Relaxed structures: CoSi

The crystal structure of CoSi was changed from P213 to CsCl type or rocksalt. The composition was held, and the atoms and the lattice relaxed within each structure's symmetry.

CoSi (Fm-3m), unstable to distortion according to a learned potential, relaxed in PBEsol (GPAW):
{"group": "Fm-3m", "cell": {"a": 4.623}, "sites": [["Co", "4a", 0, 0, 0], ["Si", "4b", 0, 0, 0.5]]}
